Relaxed structures from a DFT study of interstitial H in InN (P63mc)

They can include metastable forms and reference structures, such as a clean host or a free molecule. Learned potentials proposed many of the starting structures, and made any amorphous part.

A periodic cell (HIn36N36, charge +1), relaxed in r2SCAN:
73
Lattice="10.6423 0 0 5.3212 9.2165 0 0 0 11.4437" pbc="T T T"
H 11.627 2.624 1.748
N 7.13 2.063 2.148
N 10.789 2.132 2.103
N 8.832 5.136 2.149
N 7.091 8.152 2.148
N 14.223 8.212 2.149
N 3.535 2.027 2.165
N 5.291 5.102 2.151
N 12.393 5.115 2.165
N 10.655 8.197 2.157
In 5.341 1.028 2.844
In 8.847 1.01 2.849
In 8.881 7.175 2.85
In 12.431 7.181 2.844
In 1.867 0.901 2.942
In 3.527 4.083 2.859
In 7.069 4.111 2.855
In 10.581 4.238 2.945
In 5.323 7.137 2.855
N 5.341 1.031 5.009
N 8.91 1.048 4.99
N 3.545 4.095 5.021
N 7.098 4.107 5.018
N 5.333 7.165 5.018
N 8.883 7.177 5.016
N 12.433 7.182 5.009
N 1.789 1.014 5.071
N 10.641 4.116 5.072
In 3.576 2.055 5.723
In 7.11 2.061 5.7
In 10.667 2.063 5.741
In 5.316 5.118 5.716
In 8.852 5.142 5.738
In 12.437 5.143 5.724
In 7.104 8.169 5.738
In 10.657 8.201 5.71
In 14.208 8.2 5.699
N 3.545 2.041 7.885
N 7.086 2.045 7.866
N 10.634 2.041 7.907
N 5.305 5.109 7.882
N 8.851 5.121 7.896
N 12.411 5.118 7.886
N 7.088 8.174 7.895
N 10.639 8.188 7.878
N 14.185 8.183 7.865
In 8.844 1.008 8.545
In 1.779 1.006 8.556
In 5.317 1.018 8.569
In 3.534 4.087 8.578
In 7.078 4.091 8.569
In 10.631 4.107 8.556
In 5.31 7.154 8.569
In 8.869 7.167 8.581
In 12.41 7.165 8.569
N 1.76 1.01 10.734
N 5.306 1.02 10.743
N 8.816 0.992 10.723
N 3.527 4.083 10.749
N 7.082 4.094 10.739
N 10.624 4.09 10.734
N 5.313 7.157 10.738
N 8.867 7.167 10.749
N 12.406 7.155 10.743
In 10.588 2.015 11.255
In 3.532 2.035 11.428
In 7.07 2.053 11.419
In 5.303 5.11 11.425
In 8.853 5.119 11.421
In 12.397 5.112 11.427
In 7.086 8.179 11.421
In 10.639 8.19 11.43
In 14.182 8.167 11.419

A periodic cell (HIn36N36, charge -1), relaxed in r2SCAN:
73
Lattice="10.6423 0 0 5.3212 9.2165 0 0 0 11.4437" pbc="T T T"
In 10.659 1.966 0.024
In 7.026 8.248 0.024
In 14.283 8.242 0.012
H 0.022 0.005 0.741
N 3.56 2.051 2.16
N 7.114 2.05 2.161
N 10.659 2.115 2.218
N 5.337 5.131 2.161
N 8.886 5.127 2.161
N 12.429 5.126 2.162
N 7.162 8.17 2.218
N 10.657 8.193 2.161
N 14.155 8.169 2.205
In 1.77 1.021 2.835
In 5.336 1.022 2.841
In 8.905 1.018 2.832
In 3.557 4.105 2.841
In 7.116 4.105 2.841
In 5.336 7.197 2.833
In 10.656 4.129 2.876
In 8.906 7.159 2.874
In 12.408 7.16 2.871
N 1.795 1.035 5.015
N 5.34 1.024 5.013
N 8.887 1.033 5.012
N 3.558 4.109 5.013
N 7.121 4.109 5.013
N 10.66 4.123 5.05
N 5.338 7.177 5.013
N 8.901 7.169 5.046
N 12.42 7.169 5.045
In 3.57 2.059 5.696
In 7.112 2.058 5.693
In 10.662 2.063 5.693
In 5.341 5.127 5.692
In 8.886 5.13 5.744
In 12.435 5.13 5.741
In 7.117 8.201 5.692
In 10.661 8.202 5.741
In 14.204 8.2 5.694
N 3.572 2.059 7.859
N 7.096 2.059 7.856
N 10.655 2.054 7.86
N 5.333 5.109 7.854
N 8.882 5.127 7.913
N 12.426 5.125 7.911
N 7.107 8.198 7.859
N 10.653 8.194 7.911
N 14.199 8.195 7.859
In 1.794 1.034 8.547
In 8.873 1.033 8.542
In 5.333 7.162 8.54
In 5.334 1.034 8.576
In 3.566 4.098 8.577
In 7.101 4.097 8.578
In 10.654 4.083 8.602
In 8.863 7.183 8.603
In 12.44 7.18 8.601
N 5.34 1.03 10.744
N 1.844 1.065 10.685
N 8.833 1.06 10.68
N 3.565 4.104 10.744
N 7.114 4.103 10.745
N 5.335 7.111 10.676
N 10.659 4.066 10.772
N 8.848 7.198 10.773
N 12.46 7.192 10.769
In 3.575 2.06 11.427
In 7.108 2.059 11.427
In 5.34 5.12 11.426
In 8.89 5.132 11.434
In 12.43 5.129 11.434
In 10.658 8.195 11.434

A periodic cell (HIn36N36, atomic moments summing to 0.7 μB), relaxed in r2SCAN:
73
Lattice="10.6423 0 0 5.3212 9.2165 0 0 0 11.4437" pbc="T T T"
H 0.025 0.011 1.098
N 3.561 2.051 2.155
N 7.11 2.051 2.155
N 10.656 2.072 2.176
N 5.335 5.126 2.156
N 8.879 5.124 2.154
N 12.431 5.124 2.155
N 7.122 8.189 2.173
N 10.655 8.197 2.155
N 14.189 8.189 2.171
In 5.336 1.028 2.845
In 8.883 1.028 2.849
In 3.562 4.1 2.845
In 7.108 4.099 2.845
In 5.333 7.173 2.849
In 1.788 1.03 2.851
In 10.656 4.12 2.856
In 8.896 7.165 2.854
In 12.417 7.165 2.855
N 1.793 1.034 5.019
N 5.34 1.03 5.014
N 8.887 1.034 5.018
N 3.564 4.105 5.015
N 7.114 4.106 5.015
N 10.66 4.111 5.024
N 5.34 7.177 5.018
N 8.889 7.175 5.023
N 12.431 7.175 5.024
In 3.569 2.058 5.705
In 7.112 2.058 5.704
In 10.661 2.06 5.705
In 5.339 5.127 5.704
In 8.884 5.129 5.717
In 12.436 5.128 5.716
In 7.114 8.202 5.705
In 10.661 8.203 5.715
In 14.207 8.201 5.705
N 3.566 2.055 7.872
N 7.104 2.055 7.872
N 10.656 2.055 7.874
N 5.334 5.119 7.872
N 8.883 5.126 7.887
N 12.428 5.125 7.886
N 7.109 8.197 7.873
N 10.655 8.195 7.885
N 14.201 8.196 7.873
In 1.79 1.031 8.556
In 5.335 1.029 8.569
In 8.879 1.031 8.555
In 3.562 4.1 8.569
In 7.107 4.1 8.57
In 10.655 4.098 8.577
In 5.334 7.169 8.554
In 8.879 7.175 8.577
In 12.432 7.175 8.575
N 1.806 1.041 10.719
N 5.339 1.031 10.739
N 8.871 1.04 10.718
N 3.564 4.104 10.739
N 7.113 4.105 10.74
N 10.659 4.091 10.749
N 5.337 7.158 10.717
N 8.874 7.182 10.749
N 12.441 7.181 10.748
In 10.66 2.033 11.431
In 3.568 2.058 11.426
In 7.11 2.058 11.426
In 5.339 5.125 11.427
In 8.887 5.129 11.427
In 12.433 5.128 11.428
In 7.09 8.212 11.429
In 10.659 8.2 11.428
In 14.224 8.211 11.428

A periodic cell (HIn36N36, charge +1), relaxed in r2SCAN:
73
Lattice="10.6423 0 0 5.3212 9.2165 0 0 0 11.4437" pbc="T T T"
N 7.095 2.048 2.137
N 10.635 2.051 2.137
N 8.864 5.131 2.135
N 7.095 8.194 2.136
N 10.631 8.194 2.136
N 14.185 8.202 2.138
N 3.545 2.057 2.191
N 5.314 5.124 2.188
N 12.413 5.126 2.191
In 1.751 1.019 2.823
In 5.337 1.018 2.825
In 8.866 1.029 2.837
In 3.542 4.104 2.783
In 7.109 4.088 2.821
In 10.618 4.09 2.823
In 5.316 7.195 2.824
In 8.862 7.173 2.835
In 12.41 7.197 2.823
N 1.753 1.021 4.991
N 5.347 1.02 4.993
N 8.872 1.033 5.007
N 7.122 4.085 4.988
N 10.618 4.088 4.99
N 5.321 7.207 4.992
N 8.869 7.176 5.009
N 12.417 7.211 4.99
N 3.548 4.104 5.142
In 3.55 1.914 5.686
In 7.105 2.051 5.711
In 10.639 2.052 5.712
In 8.869 5.13 5.707
In 5.462 5.207 5.683
In 12.278 5.212 5.681
In 7.098 8.204 5.707
In 10.64 8.203 5.708
In 14.191 8.212 5.712
H 3.541 4.134 6.176
N 3.545 2.059 7.849
N 5.311 5.118 7.845
N 12.423 5.118 7.843
N 7.09 2.051 7.875
N 10.642 2.051 7.875
N 8.866 5.119 7.872
N 7.09 8.196 7.873
N 10.641 8.195 7.873
N 14.186 8.193 7.875
In 1.773 1.03 8.568
In 5.316 1.029 8.566
In 8.866 1.027 8.561
In 3.545 4.098 8.608
In 7.087 4.098 8.567
In 10.644 4.099 8.566
In 5.316 7.168 8.566
In 8.865 7.17 8.559
In 12.415 7.168 8.567
N 1.782 1.036 10.738
N 5.319 1.036 10.735
N 8.872 1.033 10.725
N 7.091 4.107 10.736
N 10.651 4.109 10.736
N 5.323 7.171 10.736
N 8.871 7.177 10.723
N 12.419 7.172 10.738
N 3.549 4.105 10.762
In 3.551 2.05 11.439
In 7.101 2.054 11.412
In 10.642 2.056 11.412
In 5.33 5.133 11.437
In 8.871 5.134 11.409
In 12.412 5.134 11.439
In 7.101 8.199 11.41
In 10.64 8.2 11.41
In 14.193 8.207 11.413

A periodic cell (HIn36N36, charge +1), relaxed in r2SCAN:
73
Lattice="10.6423 0 0 5.3212 9.2165 0 0 0 11.4437" pbc="T T T"
In 10.629 2.067 0.005
In 5.307 5.143 0.001
In 8.858 5.131 0.001
N 3.452 2.078 2.124
N 12.392 5.117 2.147
N 10.61 8.101 2.119
N 7.08 8.2 2.149
N 7.004 2.012 2.193
N 10.584 2.051 2.175
N 5.302 5.124 2.17
N 8.827 5.092 2.172
N 14.17 8.198 2.167
In 5.173 0.939 2.536
In 1.71 1.023 2.85
In 3.524 4.116 2.844
In 10.62 4.101 2.85
In 8.819 7.136 2.849
In 5.306 7.177 2.845
In 12.415 7.156 2.842
In 8.813 1.025 2.862
In 7.055 4.074 2.863
H 5.978 1.581 4.341
N 1.806 1.052 5.018
N 5.356 1.095 5.007
N 8.88 1.051 5.038
N 3.562 4.148 5.011
N 7.11 4.108 5.042
N 10.651 4.123 5.018
N 5.349 7.198 5.013
N 8.899 7.219 5.017
N 12.454 7.19 5.009
In 3.536 2.128 5.707
In 10.672 2.078 5.71
In 12.419 5.146 5.712
In 5.338 5.159 5.717
In 8.89 5.165 5.71
In 7.112 8.223 5.715
In 10.697 8.193 5.686
In 14.223 8.214 5.717
In 7.274 2.157 5.917
N 3.558 2.065 7.869
N 10.634 2.067 7.877
N 5.323 5.14 7.883
N 8.864 5.136 7.876
N 12.407 5.137 7.876
N 7.092 8.21 7.877
N 10.647 8.233 7.851
N 14.194 8.214 7.882
N 7.105 2.072 8.012
In 8.868 7.188 8.546
In 1.767 1.042 8.554
In 5.306 1.039 8.616
In 8.901 1.022 8.628
In 3.545 4.125 8.562
In 10.635 4.113 8.574
In 7.091 4.154 8.624
In 5.321 7.186 8.578
In 12.421 7.187 8.555
N 1.743 1.037 10.722
N 3.539 4.126 10.727
N 10.628 4.109 10.744
N 5.314 7.183 10.746
N 8.847 7.166 10.715
N 12.42 7.177 10.721
N 5.291 1.026 10.796
N 8.858 1.034 10.783
N 7.08 4.112 10.78
In 3.491 2.087 11.386
In 7.087 2.064 11.433
In 12.403 5.134 11.421
In 7.089 8.21 11.419
In 10.63 8.153 11.382
In 14.184 8.199 11.442

A periodic cell (HIn70N70, charge +1), relaxed in r2SCAN:
141
Lattice="10.6423 6.1444 -5.7219 3.5474 12.2887 5.7219 12.4161 -3.0722 5.7219" pbc="T T T"
H 11.63 8.77 -3.968
N 8.899 5.143 -3.577
N 12.418 5.074 -3.568
N 10.79 8.276 -3.618
In 7.103 4.104 -2.875
In 10.644 4.071 -2.864
In 8.84 7.154 -2.876
In 12.504 7.042 -2.78
N 1.766 1.014 -0.71
N 7.101 4.107 -0.707
N 10.643 4.094 -0.698
N 14.186 4.093 -0.696
N 17.725 4.094 -0.701
N 8.897 7.184 -0.737
N 12.419 7.15 -0.651
N 15.956 7.168 -0.703
N 14.183 10.235 -0.691
N 10.629 10.251 -0.65
N 12.413 13.305 -0.702
In 3.538 2.043 -0.011
In 10.635 2.044 -0.007
In 14.19 2.044 -0.007
In 7.091 2.056 -0.012
In 5.318 5.119 -0.012
In 8.875 5.125 -0.013
In 12.415 5.092 0.027
In 15.956 5.122 -0.009
In 19.487 5.127 -0.031
In 7.101 8.195 -0.012
In 10.652 8.198 0.011
In 14.199 8.196 0.015
In 17.729 8.197 -0.013
In 8.843 11.277 0.027
In 12.425 11.27 0.016
In 15.96 11.263 -0.006
In 14.189 14.327 -0.012
N 19.543 5.136 2.145
N 5.309 -1.023 2.163
N 3.516 2.036 2.168
N 14.194 2.049 2.164
N 7.087 2.054 2.157
N 10.633 2.052 2.162
N 17.746 2.054 2.161
N 1.746 5.098 2.169
N 5.304 5.111 2.158
N 8.864 5.126 2.153
N 12.416 5.111 2.186
N 15.972 5.12 2.163
N 7.096 8.186 2.154
N 10.637 8.19 2.169
N 14.181 8.19 2.178
N 17.723 8.193 2.158
N 21.244 8.218 2.155
N 8.86 11.27 2.186
N 12.41 11.26 2.178
N 15.952 11.259 2.165
N 19.491 11.267 2.162
N 10.646 14.346 2.163
N 14.183 14.326 2.159
N 17.729 14.32 2.162
In 5.322 1.027 2.848
In 8.86 1.026 2.844
In 12.412 1.037 2.833
In 7.088 4.101 2.848
In 17.746 4.1 2.847
In 5.32 7.161 2.848
In 15.968 1.028 2.854
In 3.537 4.09 2.865
In 10.632 4.097 2.86
In 14.198 4.093 2.862
In 8.864 7.167 2.862
In 12.41 7.163 2.863
In 15.956 7.167 2.858
In 19.488 7.183 2.858
In 22.99 7.309 2.945
In 7.089 10.232 2.859
In 10.634 10.239 2.863
In 14.185 10.238 2.867
In 17.724 10.24 2.858
In 21.262 10.268 2.857
In 8.87 13.323 2.861
In 12.411 13.309 2.859
In 15.956 13.303 2.858
In 19.504 13.31 2.855
In 17.749 16.353 2.856
N 10.591 -2.079 4.993
N 8.86 1.026 5.017
N 12.403 1.019 5.014
N 15.957 1.02 5.028
N 7.089 4.096 5.017
N 10.635 4.094 5.028
N 14.189 4.087 5.032
N 17.75 4.095 5.015
N 5.319 7.162 5.017
N 8.864 7.165 5.027
N 12.409 7.161 5.029
N 15.961 7.159 5.025
N 19.51 7.168 5.024
N 3.546 10.23 5.016
N 7.09 10.234 5.026
N 10.633 10.236 5.029
N 14.185 10.237 5.037
N 17.734 10.238 5.031
N 21.28 10.238 5.027
N 8.862 13.316 5.031
N 12.409 13.314 5.026
N 15.96 13.31 5.031
N 19.51 13.312 5.025
N 23.051 13.302 5.021
In 12.361 -1.057 5.536
In 10.63 2.049 5.704
In 14.18 2.043 5.712
In 8.859 5.119 5.715
In 12.411 5.115 5.716
In 15.968 5.113 5.71
In 7.089 8.185 5.714
In 10.636 8.189 5.718
In 14.184 8.182 5.709
In 17.729 8.188 5.714
In 5.316 11.253 5.703
In 8.862 11.263 5.714
In 12.405 11.265 5.708
In 15.959 11.262 5.721
In 19.507 11.267 5.715
In 23.057 11.257 5.714
In 21.282 14.335 5.71
In 24.827 14.312 5.691
N 12.411 5.109 7.887
N 15.963 5.11 7.879
N 10.635 8.189 7.888
N 14.183 8.175 7.879
N 17.735 8.183 7.883
N 12.398 11.268 7.879
N 15.956 11.261 7.902
N 19.514 11.269 7.885
In 14.163 10.225 8.532
In 14.191 4.095 8.571
In 12.407 7.16 8.571
In 15.96 7.159 8.566
In 10.63 10.238 8.571
In 17.746 10.232 8.553

A periodic cell (HIn36N36, charge +1), relaxed in r2SCAN:
73
Lattice="10.6423 0 0 5.3212 9.2165 0 0 0 11.4437" pbc="T T T"
N 3.523 2.043 2.139
N 10.606 2.067 2.148
N 5.3 5.12 2.145
N 8.841 5.127 2.119
N 6.985 8.249 2.079
N 10.648 8.222 2.097
N 14.151 8.192 2.143
N 7.072 2.059 2.159
N 12.387 5.12 2.153
In 8.8 7.238 2.269
In 5.297 1.038 2.842
In 8.842 1.023 2.834
In 1.739 1.057 2.835
In 3.523 4.094 2.829
In 7.073 4.108 2.846
In 10.61 4.112 2.845
In 5.27 7.16 2.832
In 12.386 7.163 2.839
H 9.203 6.751 4.29
N 1.777 1 5
N 5.309 1.004 5.01
N 8.862 1.01 4.999
N 3.533 4.083 4.995
N 7.088 4.081 5.015
N 10.624 4.083 5.016
N 5.322 7.146 4.997
N 12.413 7.155 5.007
N 8.919 7.094 5.213
In 3.542 2.044 5.695
In 7.088 2.027 5.692
In 10.637 2.024 5.688
In 5.305 5.096 5.695
In 12.406 5.105 5.697
In 7.07 8.18 5.681
In 14.192 8.184 5.687
In 8.852 4.987 5.836
In 10.708 8.214 5.772
N 3.536 2.043 7.858
N 7.087 2.031 7.857
N 10.624 2.029 7.853
N 5.304 5.098 7.858
N 12.402 5.102 7.861
N 7.103 8.166 7.854
N 10.633 8.181 7.926
N 14.179 8.182 7.851
N 8.854 5.092 7.973
In 1.762 1.017 8.52
In 5.303 7.147 8.522
In 5.307 1.034 8.555
In 8.854 1.008 8.558
In 3.53 4.085 8.562
In 7.053 4.062 8.576
In 10.656 4.06 8.574
In 12.425 7.142 8.554
In 8.86 7.155 8.609
N 8.851 1.023 10.73
N 1.753 1.056 10.689
N 5.309 1.055 10.717
N 3.532 4.098 10.73
N 7.061 4.086 10.735
N 10.646 4.087 10.734
N 5.282 7.155 10.69
N 12.421 7.152 10.716
N 8.846 7.184 10.824
In 7.003 8.24 11.326
In 10.69 8.232 11.343
In 7.083 2.049 11.434
In 10.623 2.048 11.423
In 3.529 2.053 11.413
In 5.3 5.121 11.419
In 8.853 5.068 11.358
In 12.407 5.117 11.429
In 14.174 8.193 11.417

A periodic cell (HIn70N70, charge +1), relaxed in r2SCAN:
141
Lattice="10.6423 6.1444 -5.7219 3.5474 12.2887 5.7219 12.4161 -3.0722 5.7219" pbc="T T T"
N 12.428 5.113 -3.571
N 8.871 5.127 -3.516
N 10.637 8.188 -3.525
In 7.079 4.083 -2.891
In 10.662 4.082 -2.891
In 12.436 7.16 -2.897
In 8.869 7.17 -2.815
N 1.77 1.027 -0.688
N 7.064 4.068 -0.723
N 10.677 4.07 -0.722
N 14.193 4.094 -0.689
N 17.744 4.105 -0.669
N 12.457 7.155 -0.727
N 15.968 7.167 -0.705
N 14.195 10.242 -0.702
N 10.653 10.282 -0.727
N 12.42 13.317 -0.703
N 8.869 7.171 -0.561
In 8.87 5.016 -0.109
In 7 8.249 -0.115
In 10.736 8.246 -0.107
In 3.55 2.049 -0.017
In 7.086 2.028 -0.005
In 10.653 2.034 0.005
In 14.191 2.047 0
In 5.313 5.116 -0.016
In 12.424 5.12 -0.008
In 15.96 5.126 -0.004
In 19.52 5.121 0.02
In 14.21 8.197 -0.006
In 17.734 8.188 -0.013
In 8.873 11.27 -0.007
In 12.431 11.279 -0.005
In 15.965 11.265 -0.004
In 14.188 14.335 -0.012
N 8.866 5.073 2.099
In 8.856 7.177 2.132
N 7.037 8.225 2.09
N 10.685 8.219 2.1
N 5.325 -1.029 2.17
N 7.098 2.049 2.165
N 14.183 2.049 2.17
N 17.729 2.043 2.156
N 3.557 2.054 2.152
N 10.641 2.052 2.175
N 1.783 5.127 2.152
N 5.325 5.123 2.154
N 12.406 5.127 2.161
N 15.949 5.127 2.163
N 19.517 5.119 2.205
N 14.185 8.193 2.164
N 17.726 8.199 2.155
N 21.286 8.205 2.152
N 8.871 11.255 2.161
N 12.415 11.263 2.165
N 15.961 11.264 2.164
N 19.506 11.252 2.212
N 10.644 14.323 2.166
N 14.193 14.325 2.156
N 17.733 14.335 2.186
In 5.322 1.024 2.849
In 15.957 1.021 2.85
In 3.548 4.097 2.849
In 17.715 4.089 2.827
In 5.311 7.163 2.847
In 19.508 7.193 2.83
In 23.063 7.188 2.825
In 8.869 1.023 2.862
In 12.414 1.02 2.863
In 7.086 4.096 2.851
In 10.645 4.1 2.856
In 14.181 4.098 2.853
In 12.419 7.166 2.859
In 15.96 7.171 2.858
In 7.097 10.249 2.852
In 10.643 10.246 2.86
In 14.188 10.24 2.859
In 17.721 10.236 2.876
In 21.292 10.24 2.876
In 8.866 13.307 2.852
In 12.419 13.31 2.86
In 15.96 13.305 2.868
In 19.51 13.312 2.868
In 17.742 16.385 2.867
H 8.971 7.12 4.282
N 10.642 -2.049 5.043
N 8.871 1.02 5.036
N 12.418 1.016 5.035
N 15.961 1.023 5.018
N 7.096 4.097 5.018
N 10.639 4.1 5.022
N 14.172 4.099 5.022
N 17.694 4.083 4.996
N 5.325 7.166 5.014
N 12.419 7.172 5.026
N 15.967 7.17 5.028
N 19.505 7.215 4.998
N 3.546 10.242 5.036
N 7.101 10.234 5.017
N 10.649 10.239 5.027
N 14.19 10.241 5.028
N 17.732 10.248 5.04
N 21.288 10.244 5.04
N 8.864 13.297 5.022
N 12.42 13.315 5.029
N 15.968 13.307 5.034
N 19.51 13.313 5.034
N 23.071 13.313 5.053
N 8.89 7.161 5.299
In 12.413 -1.028 5.734
In 10.648 2.046 5.706
In 14.192 2.05 5.706
In 12.409 5.125 5.725
In 15.939 5.124 5.715
In 14.2 8.196 5.724
In 17.727 8.209 5.728
In 5.325 11.267 5.704
In 8.871 11.257 5.723
In 12.425 11.272 5.724
In 15.959 11.265 5.73
In 19.511 11.266 5.722
In 23.065 11.26 5.722
In 21.284 14.336 5.71
In 24.838 14.343 5.743
In 8.866 5.039 5.787
In 7.044 8.219 5.752
In 10.719 8.236 5.795
N 12.413 5.126 7.894
N 15.961 5.125 7.885
N 10.655 8.2 7.944
N 14.19 8.195 7.893
N 17.735 8.194 7.897
N 12.418 11.265 7.893
N 15.957 11.263 7.898
N 19.508 11.26 7.892
In 14.189 4.098 8.573
In 12.432 7.166 8.608
In 15.961 7.17 8.585
In 14.187 10.24 8.593
In 17.732 10.244 8.584
In 10.647 10.257 8.608

A periodic cell (HIn36N36, charge +1), relaxed in HSE06:
73
Lattice="10.6423 0 0 5.3212 9.2165 0 0 0 11.4437" pbc="T T T"
H 11.623 2.619 1.749
N 7.125 2.058 2.146
N 10.788 2.131 2.099
N 14.216 8.211 2.147
N 3.533 2.029 2.166
N 5.297 5.104 2.157
N 8.837 5.133 2.152
N 12.394 5.112 2.166
N 7.091 8.156 2.152
N 10.65 8.194 2.158
In 5.335 1.026 2.844
In 12.427 7.176 2.844
In 1.864 0.907 2.938
In 8.833 1.002 2.852
In 3.53 4.085 2.862
In 7.073 4.106 2.856
In 10.585 4.231 2.941
In 5.321 7.143 2.856
In 8.876 7.172 2.852
N 5.338 1.03 5.009
N 8.903 1.044 4.989
N 3.547 4.096 5.024
N 7.097 4.106 5.019
N 5.331 7.165 5.019
N 8.879 7.175 5.019
N 12.43 7.179 5.009
N 1.789 1.013 5.065
N 10.64 4.115 5.067
In 3.573 2.055 5.725
In 7.106 2.06 5.701
In 10.663 2.06 5.73
In 5.318 5.119 5.719
In 8.852 5.138 5.739
In 12.435 5.139 5.726
In 7.101 8.171 5.739
In 10.654 8.2 5.711
In 14.205 8.197 5.7
N 3.546 2.043 7.886
N 7.085 2.046 7.865
N 10.634 2.041 7.897
N 5.308 5.11 7.885
N 8.852 5.121 7.896
N 12.413 5.119 7.887
N 7.089 8.175 7.895
N 10.638 8.188 7.88
N 14.184 8.181 7.865
In 8.843 1.008 8.537
In 1.779 1.009 8.552
In 5.317 1.017 8.57
In 3.537 4.088 8.581
In 7.08 4.09 8.572
In 10.633 4.106 8.553
In 5.311 7.156 8.571
In 8.869 7.167 8.583
In 12.41 7.166 8.57
N 1.763 1.013 10.73
N 5.309 1.021 10.743
N 8.822 0.996 10.716
N 7.086 4.095 10.742
N 10.628 4.091 10.731
N 5.316 7.16 10.741
N 12.408 7.158 10.743
N 3.532 4.086 10.753
N 8.868 7.167 10.751
In 10.592 2.018 11.253
In 3.535 2.038 11.428
In 7.074 2.053 11.415
In 5.308 5.113 11.429
In 8.858 5.119 11.423
In 12.401 5.114 11.428
In 7.088 8.184 11.422
In 10.641 8.191 11.43
In 14.184 8.172 11.415

A periodic cell (HIn36N36, net moment 1 μB), relaxed in HSE06:
73
Lattice="10.6423 0 0 5.3212 9.2165 0 0 0 11.4437" pbc="T T T"
H 11.627 2.623 1.748
N 7.126 2.062 2.147
N 10.791 2.134 2.101
N 14.219 8.21 2.148
N 3.537 2.031 2.166
N 5.297 5.105 2.155
N 8.837 5.135 2.151
N 12.398 5.116 2.165
N 7.093 8.157 2.151
N 10.651 8.196 2.158
In 5.339 1.026 2.845
In 8.841 1.006 2.847
In 12.427 7.179 2.845
In 1.87 0.906 2.939
In 3.532 4.085 2.861
In 7.074 4.109 2.856
In 10.588 4.239 2.942
In 5.323 7.142 2.856
In 8.878 7.173 2.852
N 5.337 1.029 5.01
N 8.905 1.044 4.988
N 3.546 4.095 5.024
N 7.097 4.106 5.019
N 5.331 7.164 5.019
N 8.879 7.174 5.019
N 12.429 7.178 5.01
N 1.787 1.012 5.066
N 10.64 4.113 5.068
In 3.573 2.054 5.724
In 7.107 2.058 5.698
In 10.663 2.059 5.735
In 5.317 5.117 5.718
In 8.852 5.138 5.739
In 12.435 5.139 5.725
In 7.102 8.17 5.739
In 10.654 8.199 5.71
In 14.205 8.197 5.698
N 3.546 2.043 7.886
N 7.086 2.046 7.864
N 10.635 2.042 7.901
N 5.308 5.111 7.884
N 8.853 5.122 7.896
N 12.413 5.119 7.887
N 7.09 8.175 7.896
N 10.639 8.188 7.879
N 14.185 8.184 7.864
In 8.844 1.008 8.541
In 1.779 1.009 8.554
In 5.317 1.018 8.569
In 3.537 4.088 8.58
In 7.081 4.09 8.57
In 10.633 4.106 8.554
In 5.311 7.156 8.57
In 8.869 7.167 8.583
In 12.411 7.165 8.57
N 1.76 1.01 10.731
N 5.305 1.02 10.742
N 8.819 0.995 10.719
N 7.082 4.093 10.74
N 10.624 4.09 10.731
N 5.313 7.158 10.739
N 12.405 7.156 10.743
N 3.529 4.085 10.752
N 8.866 7.166 10.75
In 10.59 2.017 11.254
In 3.532 2.036 11.429
In 7.071 2.052 11.417
In 5.306 5.111 11.428
In 8.855 5.118 11.422
In 12.398 5.112 11.428
In 7.086 8.181 11.422
In 10.639 8.19 11.431
In 14.182 8.17 11.417

A periodic cell (HIn36N36, charge -1), relaxed in HSE06:
73
Lattice="10.6423 0 0 5.3212 9.2165 0 0 0 11.4437" pbc="T T T"
In 10.66 1.957 0.021
In 14.291 8.248 0.013
In 7.02 8.253 0.021
H 0.022 0.009 0.796
N 3.56 2.051 2.156
N 7.113 2.05 2.157
N 10.658 2.105 2.218
N 5.335 5.13 2.157
N 8.885 5.127 2.163
N 12.428 5.127 2.163
N 7.153 8.173 2.218
N 10.656 8.193 2.162
N 14.163 8.173 2.207
In 1.773 1.022 2.838
In 5.335 1.024 2.839
In 8.899 1.02 2.836
In 3.557 4.103 2.839
In 7.113 4.103 2.839
In 5.335 7.192 2.837
In 10.656 4.121 2.872
In 8.9 7.163 2.87
In 12.414 7.164 2.868
N 1.796 1.036 5.016
N 5.34 1.024 5.011
N 8.886 1.034 5.015
N 3.559 4.11 5.011
N 7.121 4.109 5.011
N 10.661 4.121 5.047
N 5.34 7.177 5.016
N 8.9 7.17 5.044
N 12.422 7.17 5.043
In 3.571 2.061 5.694
In 7.111 2.06 5.692
In 10.662 2.062 5.696
In 5.34 5.126 5.691
In 8.888 5.13 5.741
In 12.435 5.131 5.739
In 7.117 8.201 5.695
In 10.661 8.202 5.738
In 14.205 8.2 5.696
N 3.574 2.06 7.855
N 7.094 2.059 7.854
N 10.654 2.054 7.862
N 5.333 5.108 7.852
N 8.883 5.126 7.91
N 12.425 5.125 7.908
N 7.109 8.196 7.861
N 10.653 8.193 7.908
N 14.198 8.194 7.861
In 1.796 1.034 8.546
In 8.87 1.033 8.544
In 5.332 7.159 8.542
In 5.333 1.032 8.575
In 3.564 4.098 8.575
In 7.102 4.097 8.576
In 10.654 4.084 8.606
In 8.865 7.181 8.606
In 12.439 7.179 8.605
N 5.34 1.029 10.742
N 1.851 1.069 10.681
N 8.828 1.063 10.679
N 3.563 4.106 10.742
N 7.115 4.105 10.743
N 5.335 7.106 10.676
N 10.659 4.064 10.774
N 8.848 7.198 10.774
N 12.463 7.194 10.772
In 3.576 2.062 11.421
In 7.106 2.06 11.422
In 5.339 5.119 11.422
In 8.89 5.133 11.434
In 12.429 5.13 11.433
In 10.658 8.195 11.433
